Relaxed structures: Mg4Cd4Se5Te3

In Mg4Cd4Se5Te3, one Mg atom in 8 (site 2 of 4) was replaced by Na or In. All runs used one cell of 32 atoms, in which the atoms and the lattice relaxed.

Mg4Cd4Se5Te3 (Pm), relaxed in r2SCAN (VASP):
{"group": "Pm", "cell": {"a": 7.603, "b": 4.404, "c": 14.337, "beta": 90.16}, "sites": [["Cd", "1b", 0.1556, 0.5, 0.4875], ["Cd", "1b", 0.1671, 0.5, 0.0156], ["Cd", "1b", 0.8305, 0.5, 0.251], ["Cd", "1b", 0.8306, 0.5, 0.7365], ["Mg", "1a", 0.3336, 0, 0.75], ["Mg", "1a", 0.3339, 0, 0.2535], ["Mg", "1a", 0.6666, 0, 0.016], ["Mg", "1a", 0.6832, 0, 0.4904], ["Se", "1a", 0.3413, 0, 0.0734], ["Se", "1a", 0.6615, 0, 0.3112], ["Se", "1b", 0.1715, 0.5, 0.3016], ["Se", "1b", 0.8251, 0.5, 0.0655], ["Se", "1b", 0.8255, 0.5, 0.5492], ["Te", "1a", 0.3404, 0, 0.5573], ["Te", "1a", 0.667, 0, 0.8197], ["Te", "1b", 0.1664, 0.5, 0.818]]}

Mg4Cd4Se5Te3 (Pm), relaxed in PBEsol (VASP):
{"group": "Pm", "cell": {"a": 7.562, "b": 4.388, "c": 14.245, "beta": 90.15}, "sites": [["Cd", "1b", 0.1556, 0.5, 0.4878], ["Cd", "1b", 0.1669, 0.5, 0.0155], ["Cd", "1b", 0.8298, 0.5, 0.2506], ["Cd", "1b", 0.8314, 0.5, 0.7371], ["Mg", "1a", 0.3324, 0, 0.2543], ["Mg", "1a", 0.3339, 0, 0.7495], ["Mg", "1a", 0.6661, 0, 0.0163], ["Mg", "1a", 0.6851, 0, 0.4904], ["Se", "1a", 0.3384, 0, 0.0729], ["Se", "1a", 0.6629, 0, 0.31], ["Se", "1b", 0.1686, 0.5, 0.3023], ["Se", "1b", 0.8265, 0.5, 0.0654], ["Se", "1b", 0.8274, 0.5, 0.5506], ["Te", "1a", 0.34, 0, 0.5559], ["Te", "1a", 0.6689, 0, 0.8193], ["Te", "1b", 0.166, 0.5, 0.8186]]}

Na substituting for Mg (site 2 of 4) in Mg4Cd4Se5Te3 (Pm), 1 in 8, spin-polarized, relaxed in r2SCAN (VASP):
32
Lattice="-7.6482 4.3682 0.035 7.6482 4.3682 -0.035 0.0654 4.3682 -14.4202" pbc="T T T"
Te 5.122 8.736 -12.118
Te 1.324 6.533 -11.758
Te -2.476 8.736 -11.781
Te 1.324 10.94 -11.758
Mg 2.692 8.736 -10.825
Mg -4.997 8.736 -10.666
Cd -1.266 6.425 -10.629
Cd -1.266 11.047 -10.629
Te 2.624 8.736 -8.057
Te 2.857 4.368 -7.968
Se -1.266 6.463 -8.009
Se 6.382 6.642 -8.044
Cd 1.195 6.444 -7.151
Mg -2.37 4.368 -7.105
Cd -6.454 6.66 -7.116
Na -2.081 8.736 -6.608
Se -2.637 4.368 -4.522
Se 1.274 2.179 -4.445
Se 1.274 6.558 -4.445
Se 5.021 4.368 -3.886
Mg -5.128 4.368 -3.662
Cd -1.242 2.306 -3.553
Mg 2.432 4.368 -3.623
Cd -1.242 6.431 -3.553
Se -5.053 4.368 -1.062
Se 2.453 4.368 -1.043
Mg 5.046 4.368 -1.048
Se -1.314 2.247 -0.892
Se -1.314 6.489 -0.892
Cd 1.265 2.144 -0.167
Mg -2.595 4.368 -0.18
Cd 1.265 6.592 -0.167

Na substituting for Mg (site 2 of 4) in Mg4Cd4Se5Te3 (Pm), 1 in 8, spin-polarized, relaxed in PBEsol (VASP):
32
Lattice="-7.5204 4.3836 0.0602 7.5204 4.3836 -0.0602 0.1122 4.3836 -14.3087" pbc="T T T"
Te 5.098 8.767 -12.104
Te 1.388 6.539 -11.664
Te -2.359 8.767 -11.676
Te 1.388 10.996 -11.664
Mg 2.71 8.767 -10.726
Cd -1.206 6.435 -10.599
Cd -1.206 11.099 -10.599
Mg -4.841 8.767 -10.476
Se 6.277 6.673 -8.062
Se -1.243 6.478 -8.002
Te 2.551 8.767 -7.977
Te 2.928 4.384 -7.815
Mg -2.314 4.384 -7.052
Cd 1.207 6.432 -7.138
Cd -6.314 6.719 -7.078
Na -1.792 8.767 -6.492
Se -2.583 4.384 -4.469
Se 1.218 2.183 -4.45
Se 1.218 6.584 -4.45
Se 4.94 4.384 -3.848
Mg -5.074 4.384 -3.646
Mg 2.355 4.384 -3.634
Cd -1.246 2.313 -3.494
Cd -1.246 6.454 -3.494
Se -5.021 4.384 -1.044
Se 2.362 4.384 -1.045
Mg 4.949 4.384 -1.013
Se -1.304 2.257 -0.858
Se -1.304 6.51 -0.858
Cd 1.25 2.152 -0.158
Mg -2.576 4.384 -0.17
Cd 1.25 6.615 -0.158

In substituting for Mg (site 2 of 4) in Mg4Cd4Se5Te3 (Pm), 1 in 8, spin-polarized, relaxed in r2SCAN (VASP):
32
Lattice="-7.5998 4.4415 0.03 7.5998 4.4415 -0.03 0.0567 4.4415 -14.4222" pbc="T T T"
Te 5.056 8.883 -11.937
Te 1.353 6.636 -11.802
Te -2.425 8.883 -11.785
Te 1.353 11.13 -11.802
Mg -4.959 8.883 -10.778
Mg 2.561 8.883 -10.826
Cd -1.222 6.585 -10.708
Cd -1.222 11.181 -10.708
Se 6.38 6.875 -8.057
Te 2.71 4.441 -8.026
Se -1.22 6.449 -8.027
Te 2.543 8.883 -8.047
Mg -2.457 4.441 -7.038
Cd 1.241 6.616 -7.03
Cd -6.359 6.709 -7
In -2.129 8.883 -7.046
Se -2.599 4.441 -4.465
Se 1.278 2.219 -4.36
Se 1.278 6.664 -4.36
Se 4.99 4.441 -4.334
Cd -1.301 2.246 -3.573
Mg -5.09 4.441 -3.621
Mg 2.468 4.441 -3.626
Cd -1.301 6.637 -3.573
Se 2.528 4.441 -1.055
Se -5.027 4.441 -1.035
Se -1.348 2.235 -0.915
Se -1.348 6.648 -0.915
Mg 5.033 4.441 -0.332
Cd 1.262 2.209 -0.212
Mg -2.551 4.441 -0.184
Cd 1.262 6.674 -0.212

In substituting for Mg (site 2 of 4) in Mg4Cd4Se5Te3 (Pm), 1 in 8, spin-polarized, relaxed in PBEsol (VASP):
32
Lattice="-7.5717 4.4176 0.0189 7.5717 4.4176 -0.0189 0.0359 4.4176 -14.3221" pbc="T T T"
Te 5.036 8.835 -11.833
Te 1.323 6.606 -11.728
Te -2.422 8.835 -11.699
Te 1.323 11.065 -11.728
Mg -4.962 8.835 -10.719
Mg 2.538 8.835 -10.738
Cd -1.228 6.554 -10.636
Cd -1.228 11.116 -10.636
Te 2.633 4.418 -7.958
Se -1.23 6.451 -7.971
Se 6.342 6.802 -7.99
Te 2.532 8.835 -7.966
Mg -2.44 4.418 -6.98
Cd 1.212 6.6 -6.972
Cd -6.36 6.653 -6.953
In -2.199 8.835 -7.026
Se -2.577 4.418 -4.412
Se 1.257 2.206 -4.331
Se 4.996 4.418 -4.322
Se 1.257 6.629 -4.331
Mg -5.076 4.418 -3.607
Mg 2.463 4.418 -3.62
Cd -1.296 2.233 -3.546
Cd -1.296 6.602 -3.546
Se -5.02 4.418 -1.022
Se 2.518 4.418 -1.045
Se -1.322 2.222 -0.911
Se -1.322 6.613 -0.911
Mg 5.022 4.418 -0.326
Cd 1.264 2.202 -0.215
Mg -2.539 4.418 -0.193
Cd 1.264 6.634 -0.215
